Relaxed structures: ThSi

A uniaxial stress strained ThSi along [0001]. Positive strain is tensile. The atoms and the rest of the lattice relaxed, so that the only stress is the imposed one.

ThSi (P63/mmc), relaxed in PBEsol (our DFT code):
{"group": "P6_3/mmc", "cell": {"a": 5.028, "c": 5.946}, "sites": [["Si", "2c", "1/3", "2/3", 0.25], ["Th", "2d", "1/3", "2/3", 0.75]]}

ThSi (P63/mmc), relaxed in LDA (VASP):
{"group": "P6_3/mmc", "cell": {"a": 5.005, "c": 5.922}, "sites": [["Si", "2c", "1/3", "2/3", 0.25], ["Th", "2d", "1/3", "2/3", 0.75]]}

ThSi (P63/mmc), -3% uniaxial strain along [0001], relaxed in PBEsol (our DFT code):
{"group": "P6_3/mmc", "cell": {"a": 5.052, "c": 5.767}, "sites": [["Si", "2c", "1/3", "2/3", 0.25], ["Th", "2d", "1/3", "2/3", 0.75]]}

ThSi (P63/mmc), -3% uniaxial strain along [0001], relaxed in LDA (VASP):
{"group": "P6_3/mmc", "cell": {"a": 5.029, "c": 5.744}, "sites": [["Si", "2c", "1/3", "2/3", 0.25], ["Th", "2d", "1/3", "2/3", 0.75]]}

ThSi (P63/mmc), -3% uniaxial strain along [0001], relaxed in r2SCAN (our DFT code):
{"group": "P6_3/mmc", "cell": {"a": 5.118, "c": 5.854}, "sites": [["Si", "2c", "1/3", "2/3", 0.25], ["Th", "2d", "1/3", "2/3", 0.75]]}

ThSi (P63/mmc), -1.5% uniaxial strain along [0001], relaxed in PBEsol (our DFT code):
{"group": "P6_3/mmc", "cell": {"a": 5.04, "c": 5.856}, "sites": [["Si", "2c", "1/3", "2/3", 0.25], ["Th", "2d", "1/3", "2/3", 0.75]]}

ThSi (P63/mmc), -1.5% uniaxial strain along [0001], relaxed in LDA (VASP):
{"group": "P6_3/mmc", "cell": {"a": 5.017, "c": 5.833}, "sites": [["Si", "2c", "1/3", "2/3", 0.25], ["Th", "2d", "1/3", "2/3", 0.75]]}

ThSi (P63/mmc), -1.5% uniaxial strain along [0001], relaxed in r2SCAN (our DFT code):
{"group": "P6_3/mmc", "cell": {"a": 5.104, "c": 5.945}, "sites": [["Si", "2c", "1/3", "2/3", 0.25], ["Th", "2d", "1/3", "2/3", 0.75]]}

ThSi (P63/mmc), +1.5% uniaxial strain along [0001], relaxed in PBEsol (our DFT code):
{"group": "P6_3/mmc", "cell": {"a": 5.017, "c": 6.035}, "sites": [["Si", "2c", "1/3", "2/3", 0.25], ["Th", "2d", "1/3", "2/3", 0.75]]}

ThSi (P63/mmc), +1.5% uniaxial strain along [0001], relaxed in LDA (VASP):
{"group": "P6_3/mmc", "cell": {"a": 4.994, "c": 6.011}, "sites": [["Si", "2c", "1/3", "2/3", 0.25], ["Th", "2d", "1/3", "2/3", 0.75]]}

ThSi (P63/mmc), +1.5% uniaxial strain along [0001], relaxed in r2SCAN (our DFT code):
{"group": "P6_3/mmc", "cell": {"a": 5.079, "c": 6.126}, "sites": [["Si", "2c", "1/3", "2/3", 0.25], ["Th", "2d", "1/3", "2/3", 0.75]]}

ThSi (P63/mmc), +3% uniaxial strain along [0001], relaxed in PBEsol (our DFT code):
{"group": "P6_3/mmc", "cell": {"a": 5.006, "c": 6.124}, "sites": [["Si", "2c", "1/3", "2/3", 0.25], ["Th", "2d", "1/3", "2/3", 0.75]]}

ThSi (P63/mmc), +3% uniaxial strain along [0001], relaxed in LDA (VASP):
{"group": "P6_3/mmc", "cell": {"a": 4.983, "c": 6.1}, "sites": [["Si", "2c", "1/3", "2/3", 0.25], ["Th", "2d", "1/3", "2/3", 0.75]]}

ThSi (P63/mmc), +3% uniaxial strain along [0001], relaxed in r2SCAN (our DFT code):
{"group": "P6_3/mmc", "cell": {"a": 5.067, "c": 6.216}, "sites": [["Si", "2c", "1/3", "2/3", 0.25], ["Th", "2d", "1/3", "2/3", 0.75]]}

ThSi (P63/mmc), +3% uniaxial strain along [0001], other dimensions held, relaxed in PBEsol (our DFT code):
{"group": "P6_3/mmc", "cell": {"a": 5.028, "c": 6.124}, "sites": [["Si", "2c", "1/3", "2/3", 0.25], ["Th", "2d", "1/3", "2/3", 0.75]]}

ThSi (P63/mmc), +3% uniaxial strain along [0001], other dimensions held, relaxed in LDA (VASP):
{"group": "P6_3/mmc", "cell": {"a": 5.005, "c": 6.1}, "sites": [["Si", "2c", "1/3", "2/3", 0.25], ["Th", "2d", "1/3", "2/3", 0.75]]}

ThSi (P63/mmc), +3% uniaxial strain along [0001], other dimensions held, relaxed in r2SCAN (our DFT code):
{"group": "P6_3/mmc", "cell": {"a": 5.091, "c": 6.216}, "sites": [["Si", "2c", "1/3", "2/3", 0.25], ["Th", "2d", "1/3", "2/3", 0.75]]}
